Crystal record: KTlS3 (Cmc21)

The starting structure is a calculated one, made by putting other elements into a structure from the Materials Project or the Crystallography Open Database and relaxing it with the learned potential PET-OMat.

The geometry is from r2SCAN (our DFT code, 500 eV cutoff) under symmetry constraints. Single-point runs followed with G0W0@HSE06 (VASP).

Computing times, on virtual CPUs of a shared AMD EPYC server
Method | k-points | One run
r2SCAN (our DFT code) | 4×4×4 | 51 s on 1 CPU
mTASK (VASP) | 4×4×4 | not given
r2SCAN+D4+SOC (our DFT code) | 4×4×4 | 58 s on 2 CPUs
HSE06 (VASP) | 2×2×2 | not given
DSH (VASP) | 2×2×2 | not given
G0W0@HSE06 (VASP) | 3×3×2 | not given
evGW@r2SCAN (VASP) | 3×3×2 | not given
One run is the wall time to compute the 10-atom cell from scratch, at fixed geometry with those k-points, plus any analysis of its bands, orbitals and charges, which differs between methods. One run of DSH (VASP) leaves out the run for its permittivity.

The G0W0@HSE06 k-mesh misses a band edge, which was reached by a step of 0.21 eV along the r2SCAN bands. Spin-orbit coupling is left out of the properties listed below, though the crystal holds Tl. The formation energy's elemental references include the S8 molecule.

The crystal is orthorhombic (Cmc21). Its primitive cell in JSON:
{"lattice_angstrom": [[0.0, 5.1009, -3.618], [0.0, -5.1009, -3.618], [-7.3218, 0.0, 0.0]], "species": ["S", "S", "S", "S", "S", "S", "K", "K", "Tl", "Tl"], "fractional": [[0.7919, 0.2081, 0.056], [0.2081, 0.7919, 0.556], [0.0614, 0.3938, 0.8901], [0.9386, 0.6062, 0.3901], [0.6062, 0.9386, 0.8901], [0.3938, 0.0614, 0.3901], [0.9025, 0.0975, 0.5008], [0.0975, 0.9025, 0.0008], [0.5786, 0.4214, 0.7039], [0.4214, 0.5786, 0.2039]]}

At 0 K, r2SCAN finds a vibration that is very soft or unstable.

Property | Method and value
Band gap (eV) | r2SCAN gives 1.15, G0W0@HSE06 gives 2.26
Formation energy (eV/atom) | r2SCAN gives −0.637
Volume per atom (Å³) | r2SCAN gives 27.03
Harmonic-mean electron mass (m_e) | r2SCAN gives 0.402

In r2SCAN the valence edge is mainly S p. evGW@r2SCAN tends to overestimate gaps. The self-consistent evGW@r2SCAN in the program VASP gives a band gap of 2.41 eV. Local-orbital LDA in the program SIESTA disagrees on the volume per atom, giving 24.02 Å³.